Relaxed structures: Mn4AuZn3

A uniaxial stress strained Mn4AuZn3 along [100]. Positive strain is tensile. The atoms and the rest of the lattice relaxed, so that the only stress is the imposed one.

Mn4AuZn3 (P4/mmm), -1% uniaxial strain along [100], spin-polarized, relaxed in PBE (Quantum ESPRESSO):
{"group": "Pmmm", "cell": {"a": 3.059, "b": 3.11, "c": 12.208}, "sites": [["Au", "1f", 0.5, 0.5, 0], ["Mn", "2q", 0, 0, 0.1382], ["Mn", "2q", 0, 0, 0.381], ["Zn", "1h", 0.5, 0.5, 0.5], ["Zn", "2t", 0.5, 0.5, 0.2626]]}

Mn4AuZn3 (P4/mmm), -0.5% uniaxial strain along [100], spin-polarized, relaxed in PBE (Quantum ESPRESSO):
{"group": "Pmmm", "cell": {"a": 3.074, "b": 3.099, "c": 12.192}, "sites": [["Au", "1f", 0.5, 0.5, 0], ["Mn", "2q", 0, 0, 0.1381], ["Mn", "2q", 0, 0, 0.381], ["Zn", "1h", 0.5, 0.5, 0.5], ["Zn", "2t", 0.5, 0.5, 0.2625]]}

Mn4AuZn3 (P4/mmm), +0.5% uniaxial strain along [100], spin-polarized, relaxed in PBE (Quantum ESPRESSO):
{"group": "Pmmm", "cell": {"a": 3.08, "b": 3.105, "c": 12.153}, "sites": [["Au", "1f", 0.5, 0.5, 0], ["Mn", "2q", 0, 0, 0.1381], ["Mn", "2q", 0, 0, 0.3809], ["Zn", "1h", 0.5, 0.5, 0.5], ["Zn", "2t", 0.5, 0.5, 0.2624]]}

Mn4AuZn3 (P4/mmm), +1% uniaxial strain along [100], spin-polarized, relaxed in PBE (Quantum ESPRESSO):
{"group": "Pmmm", "cell": {"a": 3.07, "b": 3.12, "c": 12.135}, "sites": [["Au", "1f", 0.5, 0.5, 0], ["Mn", "2q", 0, 0, 0.1381], ["Mn", "2q", 0, 0, 0.3809], ["Zn", "1h", 0.5, 0.5, 0.5], ["Zn", "2t", 0.5, 0.5, 0.2624]]}

Mn4AuZn3 (P4/mmm), +1% uniaxial strain along [100], other dimensions held, spin-polarized, relaxed in PBE (Quantum ESPRESSO):
{"group": "Pmmm", "cell": {"a": 3.089, "b": 3.12, "c": 12.173}, "sites": [["Au", "1f", 0.5, 0.5, 0], ["Mn", "2q", 0, 0, 0.1377], ["Mn", "2q", 0, 0, 0.3807], ["Zn", "1h", 0.5, 0.5, 0.5], ["Zn", "2t", 0.5, 0.5, 0.2621]]}
